Relaxed structures: MgCd3S2Se2

In MgCd3S2Se2, every Cd atom was replaced by Zn or Hg. Each began in the structure of MgCd3S2Se2, and the atoms and the lattice relaxed within its symmetry.

MgCd3S2Se2 (Fmm2), relaxed in r2SCAN+D3(BJ) (our DFT code):
{"group": "Fmm2", "cell": {"a": 8.368, "b": 8.387, "c": 11.828}, "sites": [["Cd", "4a", 0, 0, 0.7544], ["Cd", "8b", 0.25, 0.25, 0.4939], ["Mg", "4a", 0, 0, 0.2579], ["S", "8d", 0.2438, 0, 0.3719], ["Se", "8c", 0, 0.2425, 0.128]]}

MgCd3S2Se2 (Fmm2), relaxed in LDA (CP2K):
{"group": "Fmm2", "cell": {"a": 8.323, "b": 8.324, "c": 11.761}, "sites": [["Cd", "4a", 0, 0, 0.7542], ["Cd", "8b", 0.25, 0.25, 0.4943], ["Mg", "4a", 0, 0, 0.2577], ["S", "8d", 0.2464, 0, 0.3729], ["Se", "8c", 0, 0.2446, 0.1269]]}

MgZn3S2Se2 (Fmm2), relaxed in r2SCAN (our DFT code):
{"group": "Fmm2", "cell": {"a": 7.899, "b": 7.942, "c": 11.177}, "sites": [["Mg", "4a", 0, 0, 0.7419], ["S", "8c", 0, 0.2413, 0.1223], ["Se", "8d", 0.2434, 0, 0.3787], ["Zn", "4a", 0, 0, 0.2441], ["Zn", "8b", 0.25, 0.25, 0.0061]]}

MgZn3S2Se2 (Fmm2), relaxed in LDA (CP2K):
{"group": "Fmm2", "cell": {"a": 7.798, "b": 7.855, "c": 11.044}, "sites": [["Mg", "4a", 0, 0, 0.7436], ["S", "8c", 0, 0.2392, 0.121], ["Se", "8d", 0.2406, 0, 0.3795], ["Zn", "4a", 0, 0, 0.2426], ["Zn", "8b", 0.25, 0.25, 0.0063]]}

MgHg3S2Se2 (Fmm2), relaxed in r2SCAN+D3(BJ) (our DFT code):
{"group": "Fmm2", "cell": {"a": 8.411, "b": 8.439, "c": 11.905}, "sites": [["Hg", "4a", 0, 0, 0.7505], ["Hg", "8b", 0.25, 0.25, 0.4935], ["Mg", "4a", 0, 0, 0.261], ["S", "8d", 0.2442, 0, 0.3717], ["Se", "8c", 0, 0.2392, 0.129]]}

MgHg3S2Se2 (Fmm2), relaxed in LDA (CP2K):
{"group": "Fmm2", "cell": {"a": 8.354, "b": 8.357, "c": 11.832}, "sites": [["Hg", "4a", 0, 0, 0.7526], ["Hg", "8b", 0.25, 0.25, 0.4935], ["Mg", "4a", 0, 0, 0.2597], ["S", "8d", 0.2471, 0, 0.373], ["Se", "8c", 0, 0.2427, 0.1274]]}

MgZn3S2Se2 (Fmm2), held on the lattice of MgCd3S2Se2, relaxed in r2SCAN (our DFT code):
{"group": "Fmm2", "cell": {"a": 8.412, "b": 8.431, "c": 11.894}, "sites": [["Mg", "4a", 0, 0, 0.2565], ["S", "8d", 0.2413, 0, 0.8777], ["Se", "8c", 0, 0.242, 0.6212], ["Zn", "4a", 0, 0, 0.7561], ["Zn", "8b", 0.25, 0.25, 0.4948]]}

MgZn3S2Se2 (Fmm2), held on the lattice of MgCd3S2Se2, relaxed in PBEsol (our DFT code):
{"group": "Fmm2", "cell": {"a": 8.357, "b": 8.362, "c": 11.816}, "sites": [["Mg", "4a", 0, 0, 0.2567], ["S", "8d", 0.2399, 0, 0.8783], ["Se", "8c", 0, 0.2409, 0.6206], ["Zn", "4a", 0, 0, 0.7563], ["Zn", "8b", 0.25, 0.25, 0.4945]]}

MgZn3S2Se2 (Fmm2), held on the lattice of MgCd3S2Se2, relaxed in LDA (CP2K):
{"group": "Fmm2", "cell": {"a": 8.324, "b": 8.324, "c": 11.761}, "sites": [["Mg", "4a", 0, 0, 0.2549], ["S", "8d", 0.2377, 0, 0.8795], ["Se", "8c", 0, 0.2386, 0.62], ["Zn", "4a", 0, 0, 0.7576], ["Zn", "8b", 0.25, 0.25, 0.4943]]}
